Computed properties of Fe2SeTe (P-3m1)

Fe2SeTe was modelled from Cr2SeTe (P-3m1; itself made from CrTe by substitution) by replacing Cr by Fe.

Structure relaxed by PBE in the program GPAW. Also run on that structure: SCAN (VASP). Relaxed separately: the machine-learned potential PET-OMat-S.

Computing times, on virtual CPUs of a shared server
Method | k-points | One run
PBE (GPAW) | 10×10×3 | 1.8 min on 6 CPUs
SCAN (VASP) | 10×10×3 | not given
PET-OMat-S | n/a | under 1 s on 1 CPU
One run is the wall time to compute the 8-atom cell from scratch, at fixed geometry with those k-points, plus any analysis of its bands, orbitals and charges, which differs between methods.

The cell's proportions changed by 26% as it relaxed. The density of states is a broadened average over interpolated bands, and can be 20% or more from the value at the Fermi level itself. In a related crystal, the density of states at E_F still moved on a denser k-mesh. Bulk Fe2SeTe was computed with parallel spins. At its relaxed geometry under PBE, one antiparallel start ends about 105 meV per magnetic atom higher, and no other order was tried.

The crystal is trigonal (P-3m1). Its primitive cell in extended XYZ format, in Å:
8
Lattice="1.9987 -3.4619 0 1.9987 3.4619 0 0 0 10.1083" pbc="T T T"
Fe 0 0 0
Fe 0 0 2.462
Fe 0 0 5.054
Fe 0 0 7.646
Se 1.999 1.154 1.269
Se 1.999 -1.154 8.839
Te 1.999 -1.154 3.779
Te 1.999 1.154 6.329

Property | PBE | PET-OMat-S | SCAN
Formation energy (eV/atom) | 0.010 | 0.027 | n/a
Spin moment per atom (μB) | 1.10 | n/a | 1.35
Volume per atom (Å³) | 17.49 | 17.66 | n/a
Bulk modulus (GPa) | n/a | 84 | n/a
Density of states at E_F (states/eV per atom) | 1.05 | n/a | 0.88

It has no band gap in PBE, and the states at the Fermi level are mainly Fe d.

A sample of this composition has been made, with a cell that fits P4/nmm (Ingle et al., 2014).

At 0 K, PET-OMat-S finds no imaginary vibration in a supercell of 32 atoms.